Relaxed structures: ZrO2

The amount of Ag in ZrO2 was varied, by putting it in place of one Zr atom in cells of 48, 24 and 12 atoms. In each cell the atoms and the lattice relaxed.

Ag substituting for Zr in ZrO2 (P42/nmc), 6.25% Ag, spin-polarized, relaxed in r2SCAN (VASP):
{"group": "Fmm2", "cell": {"a": 14.325, "b": 14.581, "c": 10.481}, "sites": [["Ag", "4a", 0, 0, 0.2107], ["O", "8c", 0, 0.1207, 0.9074], ["O", "8c", 0, 0.1221, 0.6552], ["O", "8c", 0, 0.1314, 0.158], ["O", "8c", 0, 0.1499, 0.4106], ["O", "8d", 0.1133, 0, 0.3479], ["O", "8d", 0.1242, 0, 0.0932], ["O", "8d", 0.1258, 0, 0.5976], ["O", "8d", 0.129, 0, 0.846], ["O", "16e", 0.1265, 0.249, 0.5956], ["O", "16e", 0.1293, 0.2376, 0.845], ["O", "16e", 0.2433, 0.1198, 0.3981], ["O", "16e", 0.2467, 0.124, 0.1482], ["Zr", "4a", 0, 0, 0.7565], ["Zr", "8b", 0.25, 0.25, 0.2413], ["Zr", "8c", 0, 0.2462, 0.7565], ["Zr", "8d", 0.2428, 0, 0.2514], ["Zr", "16e", 0.1213, 0.1226, 0.5018], ["Zr", "16e", 0.13, 0.1276, 0.9959]]}

Ag substituting for Zr in ZrO2 (P42/nmc), 6.25% Ag, spin-polarized, relaxed in PBEsol (VASP):
{"group": "Fmm2", "cell": {"a": 14.265, "b": 14.52, "c": 10.377}, "sites": [["Ag", "4a", 0, 0, 0.2114], ["O", "8c", 0, 0.1209, 0.6528], ["O", "8c", 0, 0.1216, 0.9051], ["O", "8c", 0, 0.1313, 0.1558], ["O", "8c", 0, 0.149, 0.4082], ["O", "8d", 0.1136, 0, 0.3494], ["O", "8d", 0.1243, 0, 0.095], ["O", "8d", 0.1283, 0, 0.5996], ["O", "8d", 0.1285, 0, 0.8485], ["O", "16e", 0.1249, 0.2484, 0.5982], ["O", "16e", 0.1293, 0.2389, 0.8477], ["O", "16e", 0.244, 0.12, 0.3958], ["O", "16e", 0.2463, 0.1247, 0.1462], ["Zr", "4a", 0, 0, 0.7569], ["Zr", "8b", 0.25, 0.25, 0.2422], ["Zr", "8c", 0, 0.2457, 0.7556], ["Zr", "8d", 0.2436, 0, 0.2511], ["Zr", "16e", 0.1215, 0.1225, 0.5008], ["Zr", "16e", 0.1296, 0.1281, 0.9965]]}

Ag substituting for Zr in ZrO2 (P42/nmc), 12.5% Ag, spin-polarized, relaxed in r2SCAN (VASP):
{"group": "Imm2", "cell": {"a": 7.118, "b": 7.362, "c": 10.51}, "sites": [["Ag", "2b", 0, 0.5, 0.7866], ["O", "4c", 0.2334, 0.5, 0.6524], ["O", "4c", 0.2343, 0.5, 0.1499], ["O", "4c", 0.2496, 0.5, 0.4028], ["O", "4c", 0.2497, 0, 0.4041], ["O", "4d", 0, 0.2133, 0.5886], ["O", "4d", 0, 0.2238, 0.0943], ["O", "4d", 0, 0.241, 0.8418], ["O", "4d", 0, 0.2497, 0.3454], ["Zr", "2a", 0, 0, 0.245], ["Zr", "2a", 0, 0, 0.7354], ["Zr", "2b", 0, 0.5, 0.2576], ["Zr", "8e", 0.2472, 0.2546, 0.4997]]}

Ag substituting for Zr in ZrO2 (P42/nmc), 12.5% Ag, spin-polarized, relaxed in PBEsol (VASP):
{"group": "Imm2", "cell": {"a": 7.078, "b": 7.344, "c": 10.392}, "sites": [["Ag", "2b", 0, 0.5, 0.7865], ["O", "4c", 0.2323, 0.5, 0.6503], ["O", "4c", 0.2339, 0.5, 0.1471], ["O", "4c", 0.2457, 0, 0.9002], ["O", "4c", 0.2463, 0, 0.4017], ["O", "4d", 0, 0.2136, 0.591], ["O", "4d", 0, 0.2235, 0.0969], ["O", "4d", 0, 0.2423, 0.8439], ["O", "4d", 0, 0.2518, 0.3477], ["Zr", "2a", 0, 0, 0.2453], ["Zr", "2a", 0, 0, 0.7368], ["Zr", "2b", 0, 0.5, 0.2567], ["Zr", "8e", 0.2471, 0.2551, 0.4999]]}

Ag substituting for Zr in ZrO2 (P42/nmc), 25% Ag, relaxed in r2SCAN (VASP):
12
Lattice="-3.8251 3.4516 0 3.8251 3.4516 0 0 -3.4516 -5.1613" pbc="T T T"
Zr -1.899 1.717 -5.143
Zr 1.926 1.717 -5.143
O 0.013 -1.863 -4.076
O 0.013 1.845 -4.076
O -1.687 -0.009 -3.716
O 1.714 -0.009 -3.716
Ag 0.013 3.443 -2.787
Zr 0.013 -0.009 -2.487
O 0.013 1.96 -1.439
O 0.013 4.926 -1.439
O -2.277 3.443 -1.02
O 2.304 3.443 -1.02

Ag substituting for Zr in ZrO2 (P42/nmc), 25% Ag, relaxed in PBEsol (VASP):
12
Lattice="-3.8085 3.4358 0 3.8085 3.4358 0 0 -3.4358 -5.1269" pbc="T T T"
Zr -1.891 1.709 -5.114
Zr 1.918 1.709 -5.114
O 0.013 -1.848 -4.036
O 0.013 1.831 -4.037
O -1.689 -0.009 -3.699
O 1.715 -0.009 -3.699
Ag 0.013 3.427 -2.759
Zr 0.013 -0.009 -2.48
O 0.013 1.951 -1.413
O 0.013 4.904 -1.413
O -2.264 3.427 -1.029
O 2.291 3.427 -1.029

Ag substituting for Zr in ZrO2 (P42/nmc), 25% Ag, relaxed in LDA (ABINIT):
12
Lattice="-3.7694 3.4084 0 3.7694 3.4084 0 0 -3.4084 -5.0744" pbc="T T T"
Zr -1.871 1.696 -5.066
Zr 1.898 1.696 -5.066
O 0.013 -1.831 -3.986
O 0.013 1.813 -3.986
O -1.684 -0.009 -3.662
O 1.71 -0.009 -3.662
Ag 0.013 3.4 -2.727
Zr 0.013 -0.009 -2.465
O 0.013 1.939 -1.392
O 0.013 4.86 -1.392
O -2.239 3.4 -1.027
O 2.266 3.4 -1.027
